Relaxed structures: Ga4PAs2Sb

In Ga4PAs2Sb, every Ga atom was replaced by Al or In. Each began in the structure of Ga4PAs2Sb, and the atoms and the lattice relaxed within its symmetry.

Ga4PAs2Sb (P-4m2), relaxed in optB88-vdW (VASP):
{"group": "P-4m2", "cell": {"a": 4.102, "c": 11.598}, "sites": [["As", "2e", 0, 0, 0.2363], ["Ga", "2g", 0, 0.5, 0.3589], ["Ga", "2g", 0, 0.5, 0.8864], ["P", "1b", 0.5, 0.5, 0], ["Sb", "1c", 0.5, 0.5, 0.5]]}

Ga4PAs2Sb (P-4m2), relaxed in MS1 (VASP):
{"group": "P-4m2", "cell": {"a": 4.051, "c": 11.534}, "sites": [["As", "2e", 0, 0, 0.2369], ["Ga", "2g", 0, 0.5, 0.359], ["Ga", "2g", 0, 0.5, 0.8855], ["P", "1b", 0.5, 0.5, 0], ["Sb", "1c", 0.5, 0.5, 0.5]]}

Ga4PAs2Sb (P-4m2), relaxed in TPSS (VASP):
{"group": "P-4m2", "cell": {"a": 4.083, "c": 11.531}, "sites": [["As", "2e", 0, 0, 0.2365], ["Ga", "2g", 0, 0.5, 0.3592], ["Ga", "2g", 0, 0.5, 0.8861], ["P", "1b", 0.5, 0.5, 0], ["Sb", "1c", 0.5, 0.5, 0.5]]}

Ga4PAs2Sb (P-4m2), relaxed in HSE06 (our DFT code):
{"group": "P-4m2", "cell": {"a": 4.061, "c": 11.487}, "sites": [["As", "2e", 0, 0, 0.2367], ["Ga", "2g", 0, 0.5, 0.3591], ["Ga", "2g", 0, 0.5, 0.8859], ["P", "1b", 0.5, 0.5, 0], ["Sb", "1c", 0.5, 0.5, 0.5]]}

Ga4PAs2Sb (P-4m2), relaxed in HISS (our DFT code):
{"group": "P-4m2", "cell": {"a": 4.031, "c": 11.408}, "sites": [["As", "2e", 0, 0, 0.2369], ["Ga", "2g", 0, 0.5, 0.3592], ["Ga", "2g", 0, 0.5, 0.8858], ["P", "1b", 0.5, 0.5, 0], ["Sb", "1c", 0.5, 0.5, 0.5]]}

Ga4PAs2Sb (P-4m2), relaxed in LDA (CP2K):
{"group": "P-4m2", "cell": {"a": 4.017, "c": 11.335}, "sites": [["As", "2e", 0, 0, 0.2367], ["Ga", "2g", 0, 0.5, 0.3593], ["Ga", "2g", 0, 0.5, 0.8861], ["P", "1b", 0.5, 0.5, 0], ["Sb", "1c", 0.5, 0.5, 0.5]]}

Al4PAs2Sb (P-4m2), relaxed in optB88-vdW (VASP):
{"group": "P-4m2", "cell": {"a": 4.097, "c": 11.569}, "sites": [["Al", "2g", 0, 0.5, 0.3574], ["Al", "2g", 0, 0.5, 0.8871], ["As", "2e", 0, 0, 0.2349], ["P", "1b", 0.5, 0.5, 0], ["Sb", "1c", 0.5, 0.5, 0.5]]}

Al4PAs2Sb (P-4m2), relaxed in MS1 (VASP):
{"group": "P-4m2", "cell": {"a": 4.082, "c": 11.551}, "sites": [["Al", "2g", 0, 0.5, 0.3574], ["Al", "2g", 0, 0.5, 0.8868], ["As", "2e", 0, 0, 0.2352], ["P", "1b", 0.5, 0.5, 0], ["Sb", "1c", 0.5, 0.5, 0.5]]}

Al4PAs2Sb (P-4m2), relaxed in TPSS (VASP):
{"group": "P-4m2", "cell": {"a": 4.087, "c": 11.534}, "sites": [["Al", "2g", 0, 0.5, 0.3572], ["Al", "2g", 0, 0.5, 0.8872], ["As", "2e", 0, 0, 0.2348], ["P", "1b", 0.5, 0.5, 0], ["Sb", "1c", 0.5, 0.5, 0.5]]}

Al4PAs2Sb (P-4m2), relaxed in HSE06 (our DFT code):
{"group": "P-4m2", "cell": {"a": 4.067, "c": 11.49}, "sites": [["Al", "2g", 0, 0.5, 0.3577], ["Al", "2g", 0, 0.5, 0.8866], ["As", "2e", 0, 0, 0.2354], ["P", "1b", 0.5, 0.5, 0], ["Sb", "1c", 0.5, 0.5, 0.5]]}

Al4PAs2Sb (P-4m2), relaxed in HISS (our DFT code):
{"group": "P-4m2", "cell": {"a": 4.051, "c": 11.451}, "sites": [["Al", "2g", 0, 0.5, 0.3578], ["Al", "2g", 0, 0.5, 0.8865], ["As", "2e", 0, 0, 0.2355], ["P", "1b", 0.5, 0.5, 0], ["Sb", "1c", 0.5, 0.5, 0.5]]}

In4PAs2Sb (P-4m2), relaxed in MS1 (VASP):
{"group": "P-4m2", "cell": {"a": 4.364, "c": 12.417}, "sites": [["As", "2e", 0, 0, 0.2379], ["In", "2g", 0, 0.5, 0.3602], ["In", "2g", 0, 0.5, 0.8844], ["P", "1b", 0.5, 0.5, 0], ["Sb", "1c", 0.5, 0.5, 0.5]]}

In4PAs2Sb (P-4m2), relaxed in TPSS (VASP):
{"group": "P-4m2", "cell": {"a": 4.399, "c": 12.42}, "sites": [["As", "2e", 0, 0, 0.2369], ["In", "2g", 0, 0.5, 0.3597], ["In", "2g", 0, 0.5, 0.8857], ["P", "1b", 0.5, 0.5, 0], ["Sb", "1c", 0.5, 0.5, 0.5]]}

In4PAs2Sb (P-4m2), relaxed in HISS (our DFT code):
{"group": "P-4m2", "cell": {"a": 4.329, "c": 12.245}, "sites": [["As", "2e", 0, 0, 0.237], ["In", "2g", 0, 0.5, 0.3597], ["In", "2g", 0, 0.5, 0.8856], ["P", "1b", 0.5, 0.5, 0], ["Sb", "1c", 0.5, 0.5, 0.5]]}

In4PAs2Sb (P-4m2), relaxed in LDA (CP2K):
{"group": "P-4m2", "cell": {"a": 4.316, "c": 12.182}, "sites": [["As", "2e", 0, 0, 0.237], ["In", "2g", 0, 0.5, 0.3598], ["In", "2g", 0, 0.5, 0.8857], ["P", "1b", 0.5, 0.5, 0], ["Sb", "1c", 0.5, 0.5, 0.5]]}

Al4PAs2Sb (P-4m2), held on the lattice of Ga4PAs2Sb, relaxed in optB88-vdW (VASP):
{"group": "P-4m2", "cell": {"a": 4.102, "c": 11.598}, "sites": [["Al", "2g", 0, 0.5, 0.3575], ["Al", "2g", 0, 0.5, 0.8871], ["As", "2e", 0, 0, 0.2349], ["P", "1b", 0.5, 0.5, 0], ["Sb", "1c", 0.5, 0.5, 0.5]]}

Al4PAs2Sb (P-4m2), held on the lattice of Ga4PAs2Sb, relaxed in MS1 (VASP):
{"group": "P-4m2", "cell": {"a": 4.052, "c": 11.533}, "sites": [["Al", "2g", 0, 0.5, 0.3574], ["Al", "2g", 0, 0.5, 0.8868], ["As", "2e", 0, 0, 0.2352], ["P", "1b", 0.5, 0.5, 0], ["Sb", "1c", 0.5, 0.5, 0.5]]}

Al4PAs2Sb (P-4m2), held on the lattice of Ga4PAs2Sb, relaxed in TPSS (VASP):
{"group": "P-4m2", "cell": {"a": 4.082, "c": 11.53}, "sites": [["Al", "2g", 0, 0.5, 0.3572], ["Al", "2g", 0, 0.5, 0.8872], ["As", "2e", 0, 0, 0.2348], ["P", "1b", 0.5, 0.5, 0], ["Sb", "1c", 0.5, 0.5, 0.5]]}

Al4PAs2Sb (P-4m2), held on the lattice of Ga4PAs2Sb, relaxed in HSE06 (our DFT code):
{"group": "P-4m2", "cell": {"a": 4.061, "c": 11.487}, "sites": [["Al", "2g", 0, 0.5, 0.3577], ["Al", "2g", 0, 0.5, 0.8866], ["As", "2e", 0, 0, 0.2354], ["P", "1b", 0.5, 0.5, 0], ["Sb", "1c", 0.5, 0.5, 0.5]]}

Al4PAs2Sb (P-4m2), held on the lattice of Ga4PAs2Sb, relaxed in HISS (our DFT code):
{"group": "P-4m2", "cell": {"a": 4.03, "c": 11.409}, "sites": [["Al", "2g", 0, 0.5, 0.3577], ["Al", "2g", 0, 0.5, 0.8865], ["As", "2e", 0, 0, 0.2355], ["P", "1b", 0.5, 0.5, 0], ["Sb", "1c", 0.5, 0.5, 0.5]]}
